Monoclinic RhPt2Bi4 from first principles

The starting structure is a calculated one from the Alexandria database (agm003462950).

How was it computed?
r2SCAN: meta-GGA DFT (our DFT code), gave the structure
HSE06: hybrid DFT (our DFT code), at the r2SCAN geometry
PBEsol: plane-wave DFT (our DFT code), relaxed for itself
PET-MAD-S 1.6: machine-learned potential, relaxed for itself

Computing times, on virtual CPUs of a shared AMD EPYC server
Method | k-points | One run
r2SCAN (our DFT code) | 9×9×9 | 2.5 min on 2 CPUs
r2SCAN (VASP) | 9×9×9 | not given
PBEsol (our DFT code) | 9×9×9 | 2.6 min on 1 CPU
r2SCAN+D3(BJ)-ATM (our DFT code) | 9×9×9 | 99 s on 4 CPUs
MS1 (VASP) | 9×9×9 | not given
HSE06 (our DFT code) | 9×9×9 | 1.9 min on 16 CPUs
PET-MAD-S 1.6 | n/a | under 1 s on 1 CPU
One run is the wall time to compute the 7-atom cell from scratch, at fixed geometry with those k-points, plus any analysis of its bands, orbitals and charges, which differs between methods.

HSE06 tends to make a metal's bands too wide and its moments too large, so a GGA is often nearer to measurement. The density of states is a broadened average over interpolated bands, and can be 20% or more from the value at the Fermi level itself.

What does the calculation predict?
Property | Method and value
Formation energy (eV/atom) | r2SCAN gives −0.252, PBEsol gives −0.227, PET-MAD-S 1.6 gives −0.244
Volume per atom (Å³) | r2SCAN gives 24.24, PBEsol gives 23.70, PET-MAD-S 1.6 gives 24.39
Bulk modulus (GPa) | PBEsol gives 93, PET-MAD-S 1.6 gives 76
Density of states at E_F (states/eV per atom) | r2SCAN gives 0.47, HSE06 gives 0.39, PBEsol gives 0.49
Shear modulus (GPa) | PBEsol gives 34, PET-MAD-S 1.6 gives 26
Debye temperature from elasticity (K) | PBEsol gives 186, PET-MAD-S 1.6 gives 165
Highest phonon at Γ (cm⁻¹) | PBEsol gives 177, PET-MAD-S 1.6 gives 154

It has no band gap in r2SCAN. It has none in HSE06 either.

What is known of its stability?
At 0 K, PBEsol finds no imaginary vibration at the zone centre.

Where are the atoms?
data_RhPt2Bi4
_symmetry_space_group_name_H-M 'C2/m'
_symmetry_Int_Tables_number 12
_cell_length_a 13.287
_cell_length_b 4.173
_cell_length_c 7.131
_cell_angle_alpha 90
_cell_angle_beta 120.86
_cell_angle_gamma 90
loop_
_atom_site_label
_atom_site_fract_x
_atom_site_fract_y
_atom_site_fract_z
Rh1 0 0 0
Pt1 0.2537 0 0.267
Bi1 0.1176 0 0.4587
Bi2 0.3744 0 0.038